Relaxed structures: Na2Au3

Films of Na2Au3 with (100) faces were cut to different thicknesses. Each has the bulk's composition, and bare surfaces. The in-plane lattice was held at the bulk's, and all atoms relaxed.

The (100) surface of Na2Au3 (Immm), 4.8 Å film, relaxed in PBE (GPAW):
10
Lattice="5.5426 0 0 0 8.7162 0 0 0 15.3766" pbc="T T F"
Au 2.771 4.358 6.366
Au 1.418 0 6.528
Au 4.124 0 6.528
Na 0 2.674 6.463
Na 0 6.042 6.463
Au 1.353 4.358 8.849
Au 4.19 4.358 8.849
Na 2.771 1.684 8.913
Na 2.771 7.032 8.913
Au 0 0 9.011

The (100) surface of Na2Au3 (Immm), 7.1 Å film, relaxed in PBE (GPAW):
15
Lattice="5.5426 0 0 0 8.7162 0 0 0 17.7532" pbc="T T F"
Au 1.435 0 6.53
Au 4.108 0 6.53
Au 2.771 4.358 6.459
Na 0 2.654 6.602
Na 0 6.062 6.602
Au 0 0 8.877
Na 2.771 1.667 8.877
Au 1.342 4.358 8.877
Au 4.2 4.358 8.877
Na 2.771 7.049 8.877
Au 1.435 0 11.223
Au 4.108 0 11.223
Na 0 2.654 11.151
Na 0 6.062 11.151
Au 2.771 4.358 11.295

The (100) surface of Na2Au3 (Immm), 9.5 Å film, relaxed in PBE (GPAW):
20
Lattice="5.5426 0 0 0 8.7162 0 0 0 20.1299" pbc="T T F"
Au 1.434 0 6.519
Au 4.109 0 6.519
Au 2.771 4.358 6.49
Na 0 2.654 6.624
Na 0 6.062 6.624
Au 0 0 8.857
Na 2.771 1.66 8.88
Au 1.344 4.358 8.908
Au 4.199 4.358 8.908
Na 2.771 7.056 8.88
Au 1.427 0 11.222
Au 4.115 0 11.222
Na 0 2.698 11.25
Na 0 6.019 11.25
Au 2.771 4.358 11.273
Na 2.771 1.704 13.506
Na 2.771 7.012 13.506
Au 0 0 13.64
Au 1.337 4.358 13.611
Au 4.205 4.358 13.611
